Relaxed structures: AgIn3

In AgIn3, every Ag atom was replaced by Ni, Cu or Au. Each began in the structure of AgIn3, and the atoms and the lattice relaxed within its symmetry.

AgIn3 (P4/mmm), relaxed in PBE (VASP):
{"group": "P4/mmm", "cell": {"a": 3.314, "c": 8.842}, "sites": [["Ag", "1a", 0, 0, 0], ["In", "1b", 0, 0, 0.5], ["In", "2h", 0.5, 0.5, 0.2206]]}

AgIn3 (P4/mmm), relaxed in r2SCAN (VASP):
{"group": "P4/mmm", "cell": {"a": 3.256, "c": 8.762}, "sites": [["Ag", "1a", 0, 0, 0], ["In", "1b", 0, 0, 0.5], ["In", "2h", 0.5, 0.5, 0.2218]]}

CuIn3 (P4/mmm), unstable to distortion according to a learned potential, relaxed in PBE (VASP):
{"group": "P4/mmm", "cell": {"a": 3.246, "c": 8.546}, "sites": [["Cu", "1a", 0, 0, 0], ["In", "1b", 0, 0, 0.5], ["In", "2h", 0.5, 0.5, 0.2001]]}

AuIn3 (P4/mmm), unstable to distortion according to a learned potential, relaxed in r2SCAN (VASP):
{"group": "P4/mmm", "cell": {"a": 3.265, "c": 8.869}, "sites": [["Au", "1a", 0, 0, 0], ["In", "1b", 0, 0, 0.5], ["In", "2h", 0.5, 0.5, 0.2118]]}

CuIn3 (P4/mmm), held on the lattice of AgIn3, relaxed in PBE (VASP):
{"group": "P4/mmm", "cell": {"a": 3.314, "c": 8.842}, "sites": [["Cu", "1a", 0, 0, 0], ["In", "1b", 0, 0, 0.5], ["In", "2h", 0.5, 0.5, 0.1935]]}
